Relaxed structures: Al3B3As4Sb2

In Al3B3As4Sb2, one As atom in 12 (site 2 of 4) was replaced by P or Te. All runs used one cell of 36 atoms, in which the atoms and the lattice relaxed.

Al3B3As4Sb2 (P3m1), relaxed in SG4 (VASP):
{"group": "P3m1", "cell": {"a": 3.774, "c": 19.096}, "sites": [["Al", "1b", "1/3", "2/3", 0.1575], ["Al", "1b", "1/3", "2/3", 0.6817], ["Al", "1c", "2/3", "1/3", 0.3351], ["As", "1a", 0, 0, 0.1072], ["As", "1b", "1/3", "2/3", 0.2848], ["As", "1b", "1/3", "2/3", 0.8099], ["As", "1c", "2/3", "1/3", 0.4641], ["B", "1a", 0, 0, 0.4954], ["B", "1a", 0, 0, 0.9985], ["B", "1c", "2/3", "1/3", 0.8416], ["Sb", "1a", 0, 0, 0.6141], ["Sb", "1c", "2/3", "1/3", 0.9603]]}

P substituting for As (site 2 of 4) in Al3B3As4Sb2 (P3m1), 1 in 12, relaxed in r2SCAN (VASP):
{"group": "P31m", "cell": {"a": 6.586, "c": 19.06}, "sites": [["Al", "1a", 0, 0, 0.6621], ["Al", "2b", "1/3", "2/3", 0.6663], ["Al", "3c", 0, 0.3323, 0.8416], ["Al", "3c", 0, 0.3341, 0.3202], ["As", "2b", "1/3", "2/3", 0.5378], ["As", "3c", 0, 0.3307, 0.7138], ["As", "3c", 0, 0.3342, 0.1917], ["As", "3c", 0, 0.6661, 0.8905], ["B", "1a", 0, 0, 0.1589], ["B", "2b", "1/3", "2/3", 0.1586], ["B", "3c", 0, 0.6665, 0.0003], ["B", "3c", 0, 0.6826, 0.5058], ["P", "1a", 0, 0, 0.5365], ["Sb", "1a", 0, 0, 0.0392], ["Sb", "2b", "1/3", "2/3", 0.0392], ["Sb", "3c", 0, 0.6683, 0.386]]}

P substituting for As (site 2 of 4) in Al3B3As4Sb2 (P3m1), 1 in 12, relaxed in PBEsol (VASP):
{"group": "P31m", "cell": {"a": 6.55, "c": 19.083}, "sites": [["Al", "1a", 0, 0, 0.6609], ["Al", "2b", "1/3", "2/3", 0.6655], ["Al", "3c", 0, 0.3321, 0.8417], ["Al", "3c", 0, 0.3341, 0.3194], ["As", "2b", "1/3", "2/3", 0.5368], ["As", "3c", 0, 0.3303, 0.7141], ["As", "3c", 0, 0.3343, 0.1908], ["As", "3c", 0, 0.666, 0.8919], ["B", "1a", 0, 0, 0.1589], ["B", "2b", "1/3", "2/3", 0.1586], ["B", "3c", 0, 0.6665, 0.0011], ["B", "3c", 0, 0.6827, 0.5057], ["P", "1a", 0, 0, 0.5354], ["Sb", "1a", 0, 0, 0.0396], ["Sb", "2b", "1/3", "2/3", 0.0396], ["Sb", "3c", 0, 0.6683, 0.3867]]}

P substituting for As (site 2 of 4) in Al3B3As4Sb2 (P3m1), 1 in 12, relaxed in SG4 (VASP):
{"group": "P31m", "cell": {"a": 6.507, "c": 19.089}, "sites": [["Al", "1a", 0, 0, 0.6605], ["Al", "2b", "1/3", "2/3", 0.6653], ["Al", "3c", 0, 0.3321, 0.8416], ["Al", "3c", 0, 0.3347, 0.3182], ["As", "2b", "1/3", "2/3", 0.5367], ["As", "3c", 0, 0.33, 0.7145], ["As", "3c", 0, 0.3344, 0.1899], ["As", "3c", 0, 0.6659, 0.8924], ["B", "1a", 0, 0, 0.1586], ["B", "2b", "1/3", "2/3", 0.1582], ["B", "3c", 0, 0.6665, 0.0012], ["B", "3c", 0, 0.6839, 0.5066], ["P", "1a", 0, 0, 0.5354], ["Sb", "1a", 0, 0, 0.0396], ["Sb", "2b", "1/3", "2/3", 0.0395], ["Sb", "3c", 0, 0.6688, 0.3877]]}

Te substituting for As (site 2 of 4) in Al3B3As4Sb2 (P3m1), 1 in 12, spin-polarized, relaxed in r2SCAN (VASP):
{"group": "P31m", "cell": {"a": 6.664, "c": 19.078}, "sites": [["Al", "1a", 0, 0, 0.6715], ["Al", "2b", "1/3", "2/3", 0.6663], ["Al", "3c", 0, 0.3297, 0.3198], ["Al", "3c", 0, 0.3342, 0.8434], ["As", "2b", "1/3", "2/3", 0.5367], ["As", "3c", 0, 0.3313, 0.1913], ["As", "3c", 0, 0.336, 0.7152], ["As", "3c", 0, 0.667, 0.891], ["B", "1a", 0, 0, 0.1582], ["B", "2b", "1/3", "2/3", 0.159], ["B", "3c", 0, 0.6127, 0.5022], ["B", "3c", 0, 0.6668, 0.0009], ["Sb", "1a", 0, 0, 0.0392], ["Sb", "2b", "1/3", "2/3", 0.0396], ["Sb", "3c", 0, 0.6611, 0.3842], ["Te", "1a", 0, 0, 0.5333]]}

Te substituting for As (site 2 of 4) in Al3B3As4Sb2 (P3m1), 1 in 12, spin-polarized, relaxed in PBEsol (VASP):
{"group": "P31m", "cell": {"a": 6.625, "c": 19.102}, "sites": [["Al", "1a", 0, 0, 0.6705], ["Al", "2b", "1/3", "2/3", 0.6656], ["Al", "3c", 0, 0.3289, 0.319], ["Al", "3c", 0, 0.334, 0.8436], ["As", "2b", "1/3", "2/3", 0.536], ["As", "3c", 0, 0.3315, 0.1903], ["As", "3c", 0, 0.3362, 0.7156], ["As", "3c", 0, 0.6669, 0.8923], ["B", "1a", 0, 0, 0.158], ["B", "2b", "1/3", "2/3", 0.1589], ["B", "3c", 0, 0.6157, 0.5024], ["B", "3c", 0, 0.6667, 0.0017], ["Sb", "1a", 0, 0, 0.0395], ["Sb", "2b", "1/3", "2/3", 0.0399], ["Sb", "3c", 0, 0.6607, 0.385], ["Te", "1a", 0, 0, 0.5318]]}
